Tetragonal Li2InFeO4 from first principles

The starting structure is that of LiFeO2 (I4_1/amd), with 1/2 of the Fe replaced by In in one ordered arrangement.

How was it computed?
The geometry is from LDA (VASP, 520 eV cutoff) under symmetry constraints. Values from the machine-learned potential SevenNet-0 follow a separate relaxation.

Computing times, on virtual CPUs of a shared server
Method | k-points | One run
LDA (VASP) | 12×12×12 | 3.2 min on 6 CPUs
SevenNet-0 | n/a | under 1 s on 1 CPU
One run is the wall time to compute the 8-atom cell from scratch, at fixed geometry with those k-points, plus any analysis of its bands, orbitals and charges, which differs between methods.

The density of states is a broadened average over interpolated bands, and can be 20% or more from the value at the Fermi level itself. LDA often misses the gap of magnetic compounds like this one. Bulk Li2InFeO4 was computed with parallel spins. At its relaxed geometry under LDA, the lower of two antiparallel starts ends within 15 meV per magnetic atom, so the true order is left open.

Where are the atoms?
The crystal is tetragonal (I-4m2). Its primitive cell in POSCAR format:
Li2InFeO4
1.0
-2.0484 4.4352 -2.0484
2.0484 4.4352 2.0484
2.0484 -4.4352 -2.0484
Li O Fe In
2 4 1 1
Direct
0.5 0.5 0
0.25 0.75 0.5
0.753 0.753 0
0.5344 0.0344 0.5
0.9656 0.4656 0.5
0.247 0.247 0
0.75 0.25 0.5
0 0 0

What is known of its stability?
At 0 K, SevenNet-0 finds no imaginary vibration in a supercell of 64 atoms.

What does the calculation predict?
Property | LDA | SevenNet-0
Formation energy (eV/atom) | −1.881 | n/a
Spin moment per atom (μB) | 0.33 | n/a
Volume per atom (Å³) | 9.30 | 10.38
Bulk modulus (GPa) | n/a | 101
Density of states at E_F (states/eV per atom) | 0.56 | n/a

It has no band gap in LDA, and the states at the Fermi level are mainly Fe d. Local-orbital PBE in the program SIESTA disagrees on the spin moment per atom, giving 0.51 μB.